Crystal record: Ba3ZrHf2O9 (Cmmm)

This crystal was derived from Ba3ZrTi2O9 (Pm; itself made from BaTiO3 by substitution) by replacing Ti by Hf.

We optimised the atoms and lattice with plane-wave PBE in VASP, keeping the symmetry. We then ran the hybrid HSE06 (VASP) and r2SCAN (VASP) on the result. For comparison we relaxed it with the machine-learned potential MACE-MPA-0+D3(BJ).

Computing times, on virtual CPUs of a shared server
Method | k-points | One run
PBE (VASP) | 5×7×5 | 4.9 min on 2 CPUs
r2SCAN (VASP) | 5×7×5 | 3.1 min on 12 CPUs
HSE06 (VASP) | 3×4×3 | 15 min on 16 CPUs
MACE-MPA-0+D3(BJ) | n/a | under 1 s on 1 CPU
One run is the wall time to compute the 15-atom cell from scratch, at fixed geometry with those k-points, plus any analysis of its bands, orbitals and charges, which differs between methods.

The crystal is orthorhombic (Cmmm). Its primitive cell in POSCAR format:
Ba3ZrHf2O9
1.0
0 0 -5.9579
4.2125 0 0
0 -8.9369 2.9789
O Hf Zr Ba
9 2 1 3
Direct
0.9514 0.5 0.9749
0.7864 0 0.1415
0.6187 0 0.8093
0.6187 0.5 0.3093
0.451 0 0.4772
0.2831 0 0.1415
0.2859 0.5 0.6438
0.1187 0 0.8093
0.9542 0 0.4772
0.9516 0 0.9752
0.2858 0 0.6435
0.6187 0 0.3093
0.4517 0.5 0.9754
0.1187 0.5 0.3093
0.7857 0.5 0.6433

Hf has 6 O at 2.10 to 2.11 Å; Zr has 6 O at 2.11 to 2.12 Å.

At 0 K, MACE-MPA-0+D3(BJ) finds no imaginary vibration in a supercell of 60 atoms.

Property | Method and value
Band gap (eV) | PBE gives 3.36, HSE06 gives 4.86, r2SCAN gives 3.88
Formation energy (eV/atom) | PBE gives −3.352, MACE-MPA-0+D3(BJ) gives −3.570
Volume per atom (Å³) | PBE gives 14.95, MACE-MPA-0+D3(BJ) gives 14.81
Bulk modulus (GPa) | MACE-MPA-0+D3(BJ) gives 162
Harmonic-mean electron mass (m_e) | PBE gives 0.497

In PBE the gap is indirect; the valence edge is mainly O p; the conduction edge is mainly Hf d and Zr d.